Crystal record: ZrTi3Si2Ge2 (Pmm2)

The starting structure is that of TiSi (Pmm2), with 1/4 of the Ti replaced by Zr and 1/2 of the Si replaced by Ge in one ordered arrangement.

GPAW relaxed the cell in PBEsol, with GPAW's PBE PAW data sets, plane waves to 550 eV, Gaussian smearing of 0.1 eV. A copy was also relaxed with the machine-learned potential PET-OMat-S.

Computing times, on virtual CPUs of a shared server
Method | k-points | One run
PBEsol (GPAW) | 9×5×8 | 4.4 min on 2 CPUs
r2SCAN (VASP) | 9×5×8 | not given
PET-OMat-S | n/a | under 1 s on 1 CPU
One run is the wall time to compute the 8-atom cell from scratch, at fixed geometry with those k-points, plus any analysis of its bands, orbitals and charges, which differs between methods.

A machine-learned potential finds that this structure, once disturbed, distorts and gains at least 46 meV per atom. The density of states is a broadened average over interpolated bands, and can be 20% or more from the value at the Fermi level itself.

data_ZrTi3Si2Ge2
_symmetry_space_group_name_H-M 'Pmm2'
_symmetry_Int_Tables_number 25
_cell_length_a 3.705
_cell_length_b 7.505
_cell_length_c 4.551
_cell_angle_alpha 90
_cell_angle_beta 90
_cell_angle_gamma 90
loop_
_atom_site_label
_atom_site_fract_x
_atom_site_fract_y
_atom_site_fract_z
Si1 0 0.2463 0.5366
Ti1 0.5 0.5 0.5079
Ti2 0.5 0 0.5904
Ti3 0 0 0.0921
Ge1 0.5 0.2385 0.0683
Zr1 0 0.5 0.0058

Property | Method and value
Formation energy (eV/atom) | PBEsol gives −0.564, PET-OMat-S gives −0.500
Volume per atom (Å³) | PBEsol gives 15.82, PET-OMat-S gives 16.41
Density of states at E_F (states/eV per atom) | PBEsol gives 0.48

It has no band gap in PBEsol, and the states at the Fermi level are mainly Ti d.

At 0 K, PET-OMat-S finds it unstable against strain.